Relaxed structures: MoGe2

In MoGe2, one Mo atom in 16 was replaced by Hf or Au. All runs used one cell of 48 atoms, in which the atoms and the lattice relaxed.

MoGe2 (I4/mmm), relaxed in HSE03:
{"group": "I4/mmm", "cell": {"a": 3.307, "c": 8.171}, "sites": [["Ge", "4e", 0, 0, 0.3386], ["Mo", "2a", 0, 0, 0]]}

Hf substituting for Mo in MoGe2 (I4/mmm), 1 in 16, relaxed in r2SCAN:
{"group": "I4/mmm", "cell": {"a": 9.412, "c": 16.473}, "sites": [["Ge", "4e", 0, 0, 0.1703], ["Ge", "4e", 0, 0, 0.3306], ["Ge", "8g", 0, 0.5, 0.1691], ["Ge", "16m", 0.2499, 0.2499, 0.1694], ["Ge", "16n", 0, 0.25, 0.4188], ["Ge", "16n", 0, 0.2544, 0.0817], ["Hf", "2a", 0, 0, 0], ["Mo", "2b", 0, 0, 0.5], ["Mo", "4c", 0, 0.5, 0], ["Mo", "8h", 0.2487, 0.2487, 0.5], ["Mo", "16n", 0, 0.2512, 0.2509]]}

Hf substituting for Mo in MoGe2 (I4/mmm), 1 in 16, relaxed in PBEsol:
{"group": "I4/mmm", "cell": {"a": 9.35, "c": 16.456}, "sites": [["Ge", "4e", 0, 0, 0.1699], ["Ge", "4e", 0, 0, 0.3308], ["Ge", "8g", 0, 0.5, 0.169], ["Ge", "16m", 0.2499, 0.2499, 0.1692], ["Ge", "16n", 0, 0.25, 0.4186], ["Ge", "16n", 0, 0.2541, 0.0819], ["Hf", "2a", 0, 0, 0], ["Mo", "2b", 0, 0, 0.5], ["Mo", "4c", 0, 0.5, 0], ["Mo", "8h", 0.2487, 0.2487, 0.5], ["Mo", "16n", 0, 0.2511, 0.2508]]}

Hf substituting for Mo in MoGe2 (I4/mmm), 1 in 16, relaxed in HSE03:
{"group": "I4/mmm", "cell": {"a": 9.378, "c": 16.441}, "sites": [["Ge", "4e", 0, 0, 0.1704], ["Ge", "4e", 0, 0, 0.3305], ["Ge", "8g", 0, 0.5, 0.1693], ["Ge", "16m", 0.2499, 0.2499, 0.1695], ["Ge", "16n", 0, 0.2499, 0.4189], ["Ge", "16n", 0, 0.2547, 0.0817], ["Hf", "2a", 0, 0, 0], ["Mo", "2b", 0, 0, 0.5], ["Mo", "4c", 0, 0.5, 0], ["Mo", "8h", 0.2486, 0.2486, 0.5], ["Mo", "16n", 0, 0.2512, 0.251]]}

Hf substituting for Mo in MoGe2 (I4/mmm), 1 in 16, relaxed in HSE06:
{"group": "I4/mmm", "cell": {"a": 9.367, "c": 16.419}, "sites": [["Ge", "4e", 0, 0, 0.1704], ["Ge", "4e", 0, 0, 0.3305], ["Ge", "8g", 0, 0.5, 0.1693], ["Ge", "16m", 0.2499, 0.2499, 0.1695], ["Ge", "16n", 0, 0.2499, 0.419], ["Ge", "16n", 0, 0.2546, 0.0817], ["Hf", "2a", 0, 0, 0], ["Mo", "2b", 0, 0, 0.5], ["Mo", "4c", 0, 0.5, 0], ["Mo", "8h", 0.2487, 0.2487, 0.5], ["Mo", "16n", 0, 0.2512, 0.251]]}

Au substituting for Mo in MoGe2 (I4/mmm), 1 in 16, relaxed in r2SCAN:
{"group": "I4/mmm", "cell": {"a": 9.423, "c": 16.452}, "sites": [["Au", "2a", 0, 0, 0], ["Ge", "4e", 0, 0, 0.1745], ["Ge", "4e", 0, 0, 0.3316], ["Ge", "8g", 0, 0.5, 0.17], ["Ge", "16m", 0.2498, 0.2498, 0.1687], ["Ge", "16n", 0, 0.25, 0.4186], ["Ge", "16n", 0, 0.2572, 0.0817], ["Mo", "2b", 0, 0, 0.5], ["Mo", "4c", 0, 0.5, 0], ["Mo", "8h", 0.2478, 0.2478, 0.5], ["Mo", "16n", 0, 0.2499, 0.2494]]}

Au substituting for Mo in MoGe2 (I4/mmm), 1 in 16, relaxed in PBEsol:
{"group": "I4/mmm", "cell": {"a": 9.362, "c": 16.43}, "sites": [["Au", "2a", 0, 0, 0], ["Ge", "4e", 0, 0, 0.1739], ["Ge", "4e", 0, 0, 0.3317], ["Ge", "8g", 0, 0.5, 0.17], ["Ge", "16m", 0.2499, 0.2499, 0.1686], ["Ge", "16n", 0, 0.2501, 0.4185], ["Ge", "16n", 0, 0.2568, 0.0819], ["Mo", "2b", 0, 0, 0.5], ["Mo", "4c", 0, 0.5, 0], ["Mo", "8h", 0.2479, 0.2479, 0.5], ["Mo", "16n", 0, 0.2498, 0.2494]]}

Au substituting for Mo in MoGe2 (I4/mmm), 1 in 16, relaxed in HSE03:
{"group": "I4/mmm", "cell": {"a": 9.388, "c": 16.415}, "sites": [["Au", "2a", 0, 0, 0], ["Ge", "4e", 0, 0, 0.1744], ["Ge", "4e", 0, 0, 0.3315], ["Ge", "8g", 0, 0.5, 0.1702], ["Ge", "16m", 0.2499, 0.2499, 0.1688], ["Ge", "16n", 0, 0.2499, 0.4187], ["Ge", "16n", 0, 0.2572, 0.0817], ["Mo", "2b", 0, 0, 0.5], ["Mo", "4c", 0, 0.5, 0], ["Mo", "8h", 0.2478, 0.2478, 0.5], ["Mo", "16n", 0, 0.25, 0.2495]]}

Au substituting for Mo in MoGe2 (I4/mmm), 1 in 16, relaxed in HSE06:
{"group": "I4/mmm", "cell": {"a": 9.379, "c": 16.385}, "sites": [["Au", "2a", 0, 0, 0], ["Ge", "4e", 0, 0, 0.1743], ["Ge", "4e", 0, 0, 0.3314], ["Ge", "8g", 0, 0.5, 0.1702], ["Ge", "16m", 0.2499, 0.2499, 0.1688], ["Ge", "16n", 0, 0.2499, 0.4187], ["Ge", "16n", 0, 0.2571, 0.0817], ["Mo", "2b", 0, 0, 0.5], ["Mo", "4c", 0, 0.5, 0], ["Mo", "8h", 0.2478, 0.2478, 0.5], ["Mo", "16n", 0, 0.25, 0.2495]]}
